Relaxed structures: InAl5P4Sb2

In InAl5P4Sb2, one Al atom in 15 (site 1 of 5) was replaced by Ga or Sn. All runs used one cell of 36 atoms, in which the atoms and the lattice relaxed.

InAl5P4Sb2 (P3m1), relaxed in r2SCAN+SOC:
{"group": "P3m1", "cell": {"a": 4.06, "c": 20.181}, "sites": [["Al", "1a", 0, 0, 0.0032], ["Al", "1a", 0, 0, 0.493], ["Al", "1b", "1/3", "2/3", 0.34], ["Al", "1b", "1/3", "2/3", 0.8504], ["Al", "1c", "2/3", "1/3", 0.1558], ["In", "1c", "2/3", "1/3", 0.6535], ["P", "1a", 0, 0, 0.3752], ["P", "1a", 0, 0, 0.8852], ["P", "1c", "2/3", "1/3", 0.0382], ["P", "1c", "2/3", "1/3", 0.5277], ["Sb", "1b", "1/3", "2/3", 0.2085], ["Sb", "1b", "1/3", "2/3", 0.7193]]}

InAl5P4Sb2 (P3m1), relaxed in HSE06:
{"group": "P3m1", "cell": {"a": 4.06, "c": 20.148}, "sites": [["Al", "1a", 0, 0, 0.5067], ["Al", "1a", 0, 0, 0.997], ["Al", "1b", "1/3", "2/3", 0.8442], ["Al", "1c", "2/3", "1/3", 0.15], ["Al", "1c", "2/3", "1/3", 0.6599], ["In", "1b", "1/3", "2/3", 0.3461], ["P", "1a", 0, 0, 0.115], ["P", "1a", 0, 0, 0.6247], ["P", "1b", "1/3", "2/3", 0.4721], ["P", "1b", "1/3", "2/3", 0.9619], ["Sb", "1c", "2/3", "1/3", 0.2809], ["Sb", "1c", "2/3", "1/3", 0.7915]]}

Ga substituting for Al (site 1 of 5) in InAl5P4Sb2 (P3m1), 1 in 15, relaxed in r2SCAN:
{"group": "P31m", "cell": {"a": 7.032, "c": 20.189}, "sites": [["Al", "1a", 0, 0, 0.493], ["Al", "2b", "1/3", "2/3", 0.0032], ["Al", "2b", "1/3", "2/3", 0.493], ["Al", "3c", 0, 0.333, 0.1557], ["Al", "3c", 0, 0.6665, 0.8504], ["Al", "3c", 0, 0.6666, 0.34], ["Ga", "1a", 0, 0, 0.0028], ["In", "3c", 0, 0.3334, 0.6535], ["P", "1a", 0, 0, 0.3752], ["P", "1a", 0, 0, 0.8849], ["P", "2b", "1/3", "2/3", 0.3752], ["P", "2b", "1/3", "2/3", 0.8853], ["P", "3c", 0, 0.3333, 0.5277], ["P", "3c", 0, 0.3335, 0.0384], ["Sb", "3c", 0, 0.6665, 0.2085], ["Sb", "3c", 0, 0.6667, 0.7194]]}

Ga substituting for Al (site 1 of 5) in InAl5P4Sb2 (P3m1), 1 in 15, relaxed in PBEsol:
{"group": "P31m", "cell": {"a": 7.002, "c": 20.147}, "sites": [["Al", "1a", 0, 0, 0.4928], ["Al", "2b", "1/3", "2/3", 0.0035], ["Al", "2b", "1/3", "2/3", 0.4928], ["Al", "3c", 0, 0.333, 0.1555], ["Al", "3c", 0, 0.6665, 0.8512], ["Al", "3c", 0, 0.6666, 0.3401], ["Ga", "1a", 0, 0, 0.0031], ["In", "3c", 0, 0.3334, 0.6526], ["P", "1a", 0, 0, 0.3751], ["P", "1a", 0, 0, 0.885], ["P", "2b", "1/3", "2/3", 0.3751], ["P", "2b", "1/3", "2/3", 0.8853], ["P", "3c", 0, 0.3329, 0.0381], ["P", "3c", 0, 0.3333, 0.5274], ["Sb", "3c", 0, 0.6665, 0.2088], ["Sb", "3c", 0, 0.6668, 0.7198]]}

Ga substituting for Al (site 1 of 5) in InAl5P4Sb2 (P3m1), 1 in 15, relaxed in r2SCAN+SOC:
{"group": "P31m", "cell": {"a": 7.032, "c": 20.182}, "sites": [["Al", "1a", 0, 0, 0.507], ["Al", "2b", "1/3", "2/3", 0.507], ["Al", "2b", "1/3", "2/3", 0.9968], ["Al", "3c", 0, 0.333, 0.8442], ["Al", "3c", 0, 0.6665, 0.1496], ["Al", "3c", 0, 0.6666, 0.6601], ["Ga", "1a", 0, 0, 0.9971], ["In", "3c", 0, 0.3333, 0.3465], ["P", "1a", 0, 0, 0.1151], ["P", "1a", 0, 0, 0.6248], ["P", "2b", "1/3", "2/3", 0.1148], ["P", "2b", "1/3", "2/3", 0.6248], ["P", "3c", 0, 0.3333, 0.4723], ["P", "3c", 0, 0.3335, 0.9616], ["Sb", "3c", 0, 0.6665, 0.7915], ["Sb", "3c", 0, 0.6667, 0.2806]]}

Ga substituting for Al (site 1 of 5) in InAl5P4Sb2 (P3m1), 1 in 15, relaxed in HSE06:
{"group": "P31m", "cell": {"a": 7.032, "c": 20.152}, "sites": [["Al", "1a", 0, 0, 0.5068], ["Al", "2b", "1/3", "2/3", 0.5068], ["Al", "2b", "1/3", "2/3", 0.9969], ["Al", "3c", 0, 0.3332, 0.8441], ["Al", "3c", 0, 0.6664, 0.1501], ["Al", "3c", 0, 0.6667, 0.6599], ["Ga", "1a", 0, 0, 0.9973], ["In", "3c", 0, 0.3334, 0.3461], ["P", "1a", 0, 0, 0.1155], ["P", "1a", 0, 0, 0.6247], ["P", "2b", "1/3", "2/3", 0.115], ["P", "2b", "1/3", "2/3", 0.6247], ["P", "3c", 0, 0.3333, 0.4721], ["P", "3c", 0, 0.3338, 0.9616], ["Sb", "3c", 0, 0.6666, 0.7914], ["Sb", "3c", 0, 0.6667, 0.2809]]}

Sn substituting for Al (site 1 of 5) in InAl5P4Sb2 (P3m1), 1 in 15, relaxed in r2SCAN:
{"group": "P31m", "cell": {"a": 7.097, "c": 20.122}, "sites": [["Al", "1a", 0, 0, 0.5066], ["Al", "2b", "1/3", "2/3", 0.5074], ["Al", "2b", "1/3", "2/3", 0.9988], ["Al", "3c", 0, 0.3319, 0.6601], ["Al", "3c", 0, 0.3337, 0.1494], ["Al", "3c", 0, 0.66, 0.8436], ["In", "3c", 0, 0.6659, 0.3465], ["P", "1a", 0, 0, 0.1159], ["P", "1a", 0, 0, 0.6244], ["P", "2b", "1/3", "2/3", 0.1167], ["P", "2b", "1/3", "2/3", 0.6257], ["P", "3c", 0, 0.6295, 0.9607], ["P", "3c", 0, 0.6662, 0.4729], ["Sb", "3c", 0, 0.3286, 0.792], ["Sb", "3c", 0, 0.3324, 0.2814], ["Sn", "1a", 0, 0, 0.986]]}

Sn substituting for Al (site 1 of 5) in InAl5P4Sb2 (P3m1), 1 in 15, relaxed in PBEsol:
{"group": "P31m", "cell": {"a": 7.073, "c": 20.04}, "sites": [["Al", "1a", 0, 0, 0.5063], ["Al", "2b", "1/3", "2/3", 0.5073], ["Al", "2b", "1/3", "2/3", 0.9994], ["Al", "3c", 0, 0.3396, 0.8441], ["Al", "3c", 0, 0.6672, 0.1485], ["Al", "3c", 0, 0.6681, 0.66], ["In", "3c", 0, 0.3347, 0.3468], ["P", "1a", 0, 0, 0.1147], ["P", "1a", 0, 0, 0.6244], ["P", "2b", "1/3", "2/3", 0.1174], ["P", "2b", "1/3", "2/3", 0.6259], ["P", "3c", 0, 0.3339, 0.473], ["P", "3c", 0, 0.3695, 0.9614], ["Sb", "3c", 0, 0.6683, 0.281], ["Sb", "3c", 0, 0.6715, 0.792], ["Sn", "1a", 0, 0, 0.9843]]}

Sn substituting for Al (site 1 of 5) in InAl5P4Sb2 (P3m1), 1 in 15, relaxed in r2SCAN+SOC:
{"group": "P31m", "cell": {"a": 7.097, "c": 20.119}, "sites": [["Al", "1a", 0, 0, 0.4935], ["Al", "2b", "1/3", "2/3", 0.0012], ["Al", "2b", "1/3", "2/3", 0.4927], ["Al", "3c", 0, 0.3398, 0.1565], ["Al", "3c", 0, 0.666, 0.8503], ["Al", "3c", 0, 0.668, 0.34], ["In", "3c", 0, 0.334, 0.6536], ["P", "1a", 0, 0, 0.3756], ["P", "1a", 0, 0, 0.8837], ["P", "2b", "1/3", "2/3", 0.3744], ["P", "2b", "1/3", "2/3", 0.8833], ["P", "3c", 0, 0.3337, 0.5272], ["P", "3c", 0, 0.3696, 0.0394], ["Sb", "3c", 0, 0.6675, 0.7185], ["Sb", "3c", 0, 0.6713, 0.2081], ["Sn", "1a", 0, 0, 0.0134]]}

Sn substituting for Al (site 1 of 5) in InAl5P4Sb2 (P3m1), 1 in 15, relaxed in HSE06:
{"group": "P31m", "cell": {"a": 7.091, "c": 20.087}, "sites": [["Al", "1a", 0, 0, 0.5063], ["Al", "2b", "1/3", "2/3", 0.5071], ["Al", "2b", "1/3", "2/3", 0.999], ["Al", "3c", 0, 0.332, 0.6599], ["Al", "3c", 0, 0.334, 0.1498], ["Al", "3c", 0, 0.6609, 0.8435], ["In", "3c", 0, 0.6659, 0.3461], ["P", "1a", 0, 0, 0.1161], ["P", "1a", 0, 0, 0.6244], ["P", "2b", "1/3", "2/3", 0.1169], ["P", "2b", "1/3", "2/3", 0.6255], ["P", "3c", 0, 0.6325, 0.9608], ["P", "3c", 0, 0.6663, 0.4726], ["Sb", "3c", 0, 0.3291, 0.792], ["Sb", "3c", 0, 0.3324, 0.2816], ["Sn", "1a", 0, 0, 0.9869]]}
